Relaxed structures: NbPt2Al3

In NbPt2Al3, one Pt atom in 8 (11-fold site) was replaced by Cu or Ga. All runs used one cell of 24 atoms, in which the atoms and the lattice relaxed.

Cu substituting for Pt (11-fold site) in NbPt2Al3 (Pmc21), 1 in 8, relaxed in PBE (VASP):
24
Lattice="-4.0955 0.1543 -5.5017 4.0955 0.1543 -5.5017 0 -8.3302 0.2389" pbc="T T T"
Nb 0 -4.973 -8.796
Pt 0 -1.947 -8.605
Al 0 -7.806 -8.273
Al -2.047 -3.46 -7.688
Al 2.047 -3.46 -7.688
Al -2.106 -6.425 -7.31
Al 2.106 -6.425 -7.31
Pt -2.071 -0.814 -6.925
Pt 2.071 -0.814 -6.925
Pt 0 -5.87 -6.061
Nb 0 -2.898 -5.951
Al 0 0.01 -5.742
Al -1.994 -4.534 -4.959
Al 1.994 -4.534 -4.959
Pt -2.085 -7.171 -4.398
Pt 2.085 -7.171 -4.398
Al -2.016 -1.558 -4.412
Al 2.016 -1.558 -4.412
Nb 0 -5.258 -3.184
Pt 0 -2.276 -3.045
Al 0 -8.116 -2.765
Cu 0 -5.947 -0.437
Nb 0 -3.182 -0.321
Al 0 -0.194 -0.178

Ga substituting for Pt (11-fold site) in NbPt2Al3 (Pmc21), 1 in 8, relaxed in PBE (VASP):
24
Lattice="-3.96 0.0989 -5.6334 3.96 0.0989 -5.6334 0 -8.4676 0.1477" pbc="T T T"
Nb 0 -5.391 -9.042
Pt 0 -2.313 -8.891
Al 0 -8.306 -8.761
Al -1.955 -3.787 -7.753
Al 1.955 -3.787 -7.753
Al -1.906 -6.814 -7.517
Al 1.906 -6.814 -7.517
Pt -1.969 -0.968 -7.186
Pt 1.969 -0.968 -7.186
Pt 0 -5.64 -6.092
Nb 0 -2.878 -6.126
Al 0 -8.269 -5.932
Al -1.901 -4.378 -4.825
Al 1.901 -4.378 -4.825
Pt -2.01 -7.345 -4.64
Pt 2.01 -7.345 -4.64
Al -1.971 -1.539 -4.592
Al 1.971 -1.539 -4.592
Pt 0 -2.446 -3.257
Nb 0 -5.536 -3.168
Al 0 -8.392 -3.102
Ga 0 -5.776 -0.481
Nb 0 -3.097 -0.447
Al 0 -0.078 -0.422
